CsS2O6 (R-3m)

This crystal was built from CsTe2O6 (R-3m) by replacing Te by S.

Method
The DFT code relaxed the cell in PBE, with the DFT code's soft PAW datasets, plane waves to 420 eV, Gaussian smearing of 0.1 eV. That geometry also served for the hybrid HSEsol. A copy was also relaxed with the machine-learned potential MACE-MPA-0.

Computing times, on virtual CPUs of a shared Intel Xeon (Granite Rapids) server
Method | k-points | Work | Runs | Total CPU time
PBE | 5×5×5 | 4 cells of 18 atoms, relaxed, some with phonons and elastic constants | 131 | 4.4 h
r2SCAN+D4 | 5×5×5 | 4 cells of 18 atoms, relaxed, some with phonons and elastic constants | 73 | 3.7 h
HSEsol | 3×3×3 | 4 cells of 18 atoms, fixed geometry | 5 | 26 min
MACE-MPA-0 | n/a | 4 cells of 18 atoms, relaxed, some with phonons and elastic constants | 121 | 1.8 min
This crystal was computed as one of a series. A total includes any relaxation, mostly from another method's geometry, and further runs for band edges, spin states, other properties or references, whose cells and meshes can differ.

A machine-learned potential finds that this structure, once disturbed, distorts and gains at least 803 meV per atom. The formation energy's elemental references include the S8 molecule.

Properties
Method | Band gap (eV) | Formation energy (eV/atom) | Volume per atom (Å³) | Bulk modulus (GPa)
PBE | 0.78 | −0.582 | 11.53 | 121
HSEsol | 1.78 | n/a | n/a | n/a
MACE-MPA-0 | n/a | −0.719 | 11.63 | n/a

In PBE the gap is indirect; the valence edge is mainly O p; the conduction edge is mainly O p and S s.

Stability
At 0 K, PBE finds it unstable, with imaginary vibration at the zone centre (down to 488i cm⁻¹).

Structure
The crystal is trigonal (R-3m). Its primitive cell in extended XYZ format, in Å:
18
Lattice="3.305 1.9082 5.485 -3.305 1.9082 5.485 0 -3.8163 5.485" pbc="T T T"
O 1.297 0.749 5.132
O 1.359 0.785 9.342
O 1.297 -0.749 11.323
O -1.297 0.749 5.132
O 0 -1.569 9.342
O -1.297 -0.749 11.323
O -1.359 0.785 9.342
O 1.359 -0.785 7.113
O 0 1.497 11.323
O 0 1.569 7.113
O -1.359 -0.785 7.113
O 0 -1.497 5.132
S 1.653 -0.954 5.485
S 0 1.908 5.485
S 0 0 8.228
S -1.653 -0.954 5.485
Cs 0 0 14.402
Cs 0 0 2.053